Orthorhombic Ta2NbC3 from first principles

This crystal was modelled from Ta2NbN3 (Amm2; itself made from TaN by substitution) by replacing N by C.

Method
The DFT code relaxed the cell in PBEsol, with the DFT code's soft PAW datasets, plane waves to 420 eV, Gaussian smearing of 0.1 eV. A copy was also relaxed with the machine-learned potential SevenNet-0.

Computing times, on virtual CPUs of a shared Intel Xeon (Granite Rapids) server
Method | k-points | One run
PBEsol | 13×13×13 | 3.2 min on 1 CPU
SevenNet-0 | n/a | under 1 s on 1 CPU
One run is the wall time to compute the 6-atom cell from scratch, at fixed geometry with those k-points, plus any analysis of its bands, orbitals and charges, which differs between methods.

The density of states is a broadened average over interpolated bands, and can be 20% or more from the value at the Fermi level itself. The formation energy's elemental references include diamond-cubic C.

Structure
Orthorhombic, Amm2 (No. 38), with a = 2.858 Å, b = 3.026 Å, c = 15.718 Å
C 2a (0, 0, 0.4434), 2a (0, 0, 0.7776), 2a (0, 0, 0.1123)
Nb 2b (1/2, 0, 0.0000)
Ta 2b (1/2, 0, 0.3334), 2b (1/2, 0, 0.6665)

Properties
Property | Method and value
Formation energy (eV/atom) | PBEsol gives −0.240, SevenNet-0 gives −0.227
Volume per atom (Å³) | PBEsol gives 11.33, SevenNet-0 gives 11.71
Bulk modulus (GPa) | SevenNet-0 gives 265
Density of states at E_F (states/eV per atom) | PBEsol gives 0.80

It has no band gap in PBEsol, and the states at the Fermi level are mainly Ta d, Nb d and C p.

Stability
At 0 K, SevenNet-0 finds no imaginary vibration in a supercell of 24 atoms.